Relaxed structures: BaSrGa6Al2

In BaSrGa6Al2, a fraction x of the Al atoms was replaced by In. Every composition used one cell of 20 atoms with 4 of these sites, and the atoms and the lattice relaxed.

BaSrGa6Al2 (P4mm), relaxed in r2SCAN (VASP):
{"group": "P4mm", "cell": {"a": 4.508, "c": 10.821}, "sites": [["Al", "1a", 0, 0, 0.6262], ["Al", "1b", 0.5, 0.5, 0.1216], ["Ba", "1b", 0.5, 0.5, 0.4989], ["Ga", "1a", 0, 0, 0.3821], ["Ga", "1b", 0.5, 0.5, 0.8858], ["Ga", "2c", 0, 0.5, 0.2489], ["Ga", "2c", 0, 0.5, 0.7552], ["Sr", "1a", 0, 0, 0.9982]]}

BaSrGa6Al2 (P4mm), relaxed in PBEsol (GPAW):
{"group": "P4mm", "cell": {"a": 4.489, "c": 10.805}, "sites": [["Al", "1a", 0, 0, 0.6245], ["Al", "1b", 0.5, 0.5, 0.121], ["Ba", "1b", 0.5, 0.5, 0.4991], ["Ga", "1a", 0, 0, 0.3827], ["Ga", "1b", 0.5, 0.5, 0.8857], ["Ga", "2c", 0, 0.5, 0.2498], ["Ga", "2c", 0, 0.5, 0.7551], ["Sr", "1a", 0, 0, 0.9985]]}

Ba2Sr2Ga12Al3In (I4mm), relaxed in PBEsol (GPAW):
{"group": "I4mm", "cell": {"a": 6.389, "c": 21.729}, "sites": [["Al", "2a", 0, 0, 0.8104], ["Al", "4b", 0, 0.5, 0.0608], ["Ba", "4b", 0, 0.5, 0.248], ["Ga", "2a", 0, 0, 0.1869], ["Ga", "2a", 0, 0, 0.6906], ["Ga", "4b", 0, 0.5, 0.4437], ["Ga", "8c", 0.2404, 0.2404, 0.8797], ["Ga", "8c", 0.2473, 0.2473, 0.6241], ["In", "2a", 0, 0, 0.3123], ["Sr", "2a", 0, 0, 0.0028], ["Sr", "2a", 0, 0, 0.498]]}

BaSrGa6AlIn (Imm2), relaxed in PBEsol (GPAW):
{"group": "Imm2", "cell": {"a": 6.423, "b": 6.426, "c": 21.864}, "sites": [["Al", "2a", 0, 0, 0.6894], ["Al", "2b", 0, 0.5, 0.9405], ["Ba", "2b", 0, 0.5, 0.253], ["Ba", "2b", 0, 0.5, 0.7489], ["Ga", "2a", 0, 0, 0.3119], ["Ga", "2a", 0, 0, 0.8084], ["Ga", "2b", 0, 0.5, 0.0568], ["Ga", "2b", 0, 0.5, 0.5611], ["Ga", "8e", 0.2392, 0.2558, 0.8736], ["Ga", "8e", 0.2432, 0.2376, 0.6211], ["In", "2a", 0, 0, 0.1876], ["In", "2b", 0, 0.5, 0.4399], ["Sr", "2a", 0, 0, 0.0037], ["Sr", "2a", 0, 0, 0.4986]]}

Ba2Sr2Ga12AlIn3 (I4mm), relaxed in PBEsol (GPAW):
{"group": "I4mm", "cell": {"a": 6.465, "c": 21.98}, "sites": [["Al", "2a", 0, 0, 0.5599], ["Ba", "2a", 0, 0, 0.245], ["Ba", "2a", 0, 0, 0.7492], ["Ga", "2a", 0, 0, 0.4442], ["Ga", "2a", 0, 0, 0.9397], ["Ga", "4b", 0, 0.5, 0.1871], ["Ga", "8c", 0.242, 0.242, 0.6256], ["Ga", "8c", 0.2471, 0.2471, 0.3812], ["In", "2a", 0, 0, 0.0603], ["In", "4b", 0, 0.5, 0.3104], ["Sr", "4b", 0, 0.5, 0.0002]]}

BaSrGa6In2 (P4mm), relaxed in r2SCAN (VASP):
{"group": "P4mm", "cell": {"a": 4.628, "c": 11.146}, "sites": [["Ba", "1b", 0.5, 0.5, 0.4971], ["Ga", "1a", 0, 0, 0.3748], ["Ga", "1b", 0.5, 0.5, 0.8776], ["Ga", "2c", 0, 0.5, 0.2561], ["Ga", "2c", 0, 0.5, 0.7613], ["In", "1a", 0, 0, 0.6219], ["In", "1b", 0.5, 0.5, 0.1181], ["Sr", "1a", 0, 0, 0.9969]]}

BaSrGa6In2 (P4mm), relaxed in PBEsol (GPAW):
{"group": "P4mm", "cell": {"a": 4.595, "c": 11.064}, "sites": [["Ba", "1b", 0.5, 0.5, 0.4965], ["Ga", "1a", 0, 0, 0.3764], ["Ga", "1b", 0.5, 0.5, 0.8788], ["Ga", "2c", 0, 0.5, 0.2561], ["Ga", "2c", 0, 0.5, 0.7606], ["In", "1a", 0, 0, 0.6212], ["In", "1b", 0.5, 0.5, 0.1182], ["Sr", "1a", 0, 0, 0.9967]]}
